Relaxed structures: WMoS2Se2

In WMoS2Se2, every Mo atom was replaced by Ti or Hf. Each began in the structure of WMoS2Se2, and the atoms and the lattice relaxed within its symmetry.

WTiS2Se2 (P3m1), relaxed in r2SCAN+D3(BJ) (VASP):
{"group": "P3m1", "cell": {"a": 3.31, "c": 12.523}, "sites": [["S", "1a", 0, 0, 0.8734], ["S", "1b", "1/3", "2/3", 0.373], ["Se", "1a", 0, 0, 0.6203], ["Se", "1b", "1/3", "2/3", 0.1225], ["Ti", "1a", 0, 0, 0.257], ["W", "1b", "1/3", "2/3", 0.7539]]}

WTiS2Se2 (P3m1), relaxed in PBE+D3(BJ) (VASP):
{"group": "P3m1", "cell": {"a": 3.284, "c": 12.245}, "sites": [["S", "1a", 0, 0, 0.8774], ["S", "1b", "1/3", "2/3", 0.3768], ["Se", "1a", 0, 0, 0.6154], ["Se", "1b", "1/3", "2/3", 0.1184], ["Ti", "1a", 0, 0, 0.2578], ["W", "1b", "1/3", "2/3", 0.7542]]}

WHfS2Se2 (P3m1), relaxed in r2SCAN+D3(BJ) (VASP):
{"group": "P3m1", "cell": {"a": 3.404, "c": 12.658}, "sites": [["Hf", "1a", 0, 0, 0.2556], ["S", "1a", 0, 0, 0.8703], ["S", "1b", "1/3", "2/3", 0.3781], ["Se", "1a", 0, 0, 0.6244], ["Se", "1b", "1/3", "2/3", 0.1173], ["W", "1b", "1/3", "2/3", 0.7543]]}

WHfS2Se2 (P3m1), held on the lattice of WMoS2Se2, relaxed in r2SCAN+D3(BJ) (VASP):
{"group": "P3m1", "cell": {"a": 3.233, "c": 12.675}, "sites": [["Hf", "1a", 0, 0, 0.2561], ["S", "1a", 0, 0, 0.8742], ["S", "1b", "1/3", "2/3", 0.3822], ["Se", "1a", 0, 0, 0.6202], ["Se", "1b", "1/3", "2/3", 0.1132], ["W", "1b", "1/3", "2/3", 0.7541]]}

WHfS2Se2 (P3m1), held on the lattice of WMoS2Se2, relaxed in PBE+D3(BJ) (VASP):
{"group": "P3m1", "cell": {"a": 3.214, "c": 12.404}, "sites": [["Hf", "1a", 0, 0, 0.2586], ["S", "1a", 0, 0, 0.8773], ["S", "1b", "1/3", "2/3", 0.3887], ["Se", "1a", 0, 0, 0.6151], ["Se", "1b", "1/3", "2/3", 0.1067], ["W", "1b", "1/3", "2/3", 0.7536]]}
